Crystal record: Li2TaNbFe2Sn2 (P-4m2)

This crystal was built from LiNbFeSn (F-43m) by making a 1 + 1 superlattice of Nb and Ta (110) planes.

Method
The geometry is from r2SCAN (VASP, 520 eV cutoff) under symmetry constraints. Single-point runs followed with the hybrid HSE06 (VASP). Values from PBEsol (GPAW) and the machine-learned potential MACE-MPA-0 follow a separate relaxation.

Computing times, on virtual CPUs of a shared Intel Xeon server
Method | k-points | One run
r2SCAN (VASP) | 6×6×5 | not given
r2SCAN (GPAW) | 6×6×5 | 2.3 min on 4 CPUs
PBEsol (GPAW) | 6×6×5 | 87 s on 2 CPUs
mBJ (VASP) | 6×6×5 | not given
HSE06 (VASP) | 4×4×3 | not given
DD-r2SCANH (VASP) | 4×4×3 | not given
MACE-MPA-0 | n/a | under 1 s on 1 CPU
One run is the wall time to compute the 8-atom cell from scratch, at fixed geometry with those k-points, plus any analysis of its bands, orbitals and charges, which differs between methods. One run of DD-r2SCANH (VASP) leaves out the run for its permittivity.

The properties listed below are for a state with no moment on Fe.

Structure
{"space_group": "P-4m2 (No. 115)", "abc_angstrom": [4.324, 4.324, 6.115], "angles": [90, 90, 90], "sites": [["Li", "2g", 0, 0.5, 0.2507], ["Fe", "2g", 0.5, 0, 0.2488], ["Ta", "1a", 0, 0, 0], ["Nb", "1c", 0.5, 0.5, 0.5], ["Sn", "1d", 0, 0, 0.5], ["Sn", "1b", 0.5, 0.5, 0]]}

Properties
Property | Method and value
Band gap (eV) | r2SCAN gives 0.88, HSE06 gives 1.25, PBEsol gives 0.69
Formation energy (eV/atom) | r2SCAN gives −0.098, PBEsol gives −0.252, MACE-MPA-0 gives −0.182
Volume per atom (Å³) | r2SCAN gives 14.29, PBEsol gives 14.12, MACE-MPA-0 gives 14.14
Bulk modulus (GPa) | MACE-MPA-0 gives 176
Harmonic-mean electron mass (m_e) | r2SCAN gives 0.444, PBEsol gives 0.433
Harmonic-mean hole mass (m_e) | r2SCAN gives 0.88, PBEsol gives 0.93

In r2SCAN the gap is indirect; the valence edge is mainly Fe d; the conduction edge is mainly Nb d.

Stability
At 0 K, MACE-MPA-0 finds no imaginary vibration in a supercell of 64 atoms.